Crystal record: Pb2V2O7 (Fd-3m)

Pb2V2O7 was built from Pb2Nb2O7 (Fd-3m) by replacing Nb by V.

How was it computed?
PBE: plane-wave DFT (VASP), gave the structure
PET-MAD-S 1.6: machine-learned potential, relaxed for itself

Computing times, on virtual CPUs of a shared server
Method | k-points | One run
PBE (VASP) | 5×5×5 | 5 min on 2 CPUs
r2SCAN (VASP) | 5×5×5 | 5.1 min on 4 CPUs
PET-MAD-S 1.6 | n/a | under 1 s on 1 CPU
One run is the wall time to compute the 22-atom cell from scratch, at fixed geometry with those k-points, plus any analysis of its bands, orbitals and charges, which differs between methods.

A machine-learned potential finds that this structure, once disturbed, distorts and gains at least 43 meV per atom. Spin-orbit coupling is left out of the properties listed below, though the crystal holds Pb.

What does the calculation predict?
Property | Method and value
Band gap (eV) | PBE gives 0.15
Formation energy (eV/atom) | PBE gives −1.801
Volume per atom (Å³) | PBE gives 12.61, PET-MAD-S 1.6 gives 12.22
Bulk modulus (GPa) | PBE gives 153, PET-MAD-S 1.6 gives 147
Shear modulus (GPa) | PBE gives 73, PET-MAD-S 1.6 gives 59
Debye temperature from elasticity (K) | PBE gives 444, PET-MAD-S 1.6 gives 398
Highest TO phonon at Γ (cm⁻¹) | PBE gives 666, PET-MAD-S 1.6 gives 650

What is known of its stability?
At 0 K, PBE finds it unstable, with imaginary vibration at the zone centre (down to 337i cm⁻¹).

Where are the atoms?
{"space_group": "Fd-3m (No. 227, origin choice 1)", "abc_angstrom": [10.352, 10.352, 10.352], "angles": [90, 90, 90], "sites": [["O", "8a", 0, 0, 0], ["O", "48f", 0, 0, 0.3158], ["V", "16d", 0.125, 0.125, 0.625], ["Pb", "16c", 0.125, 0.125, 0.125]]}

V has 6 O at 1.93 Å; Pb has 8 O at 2.24 to 2.69 Å.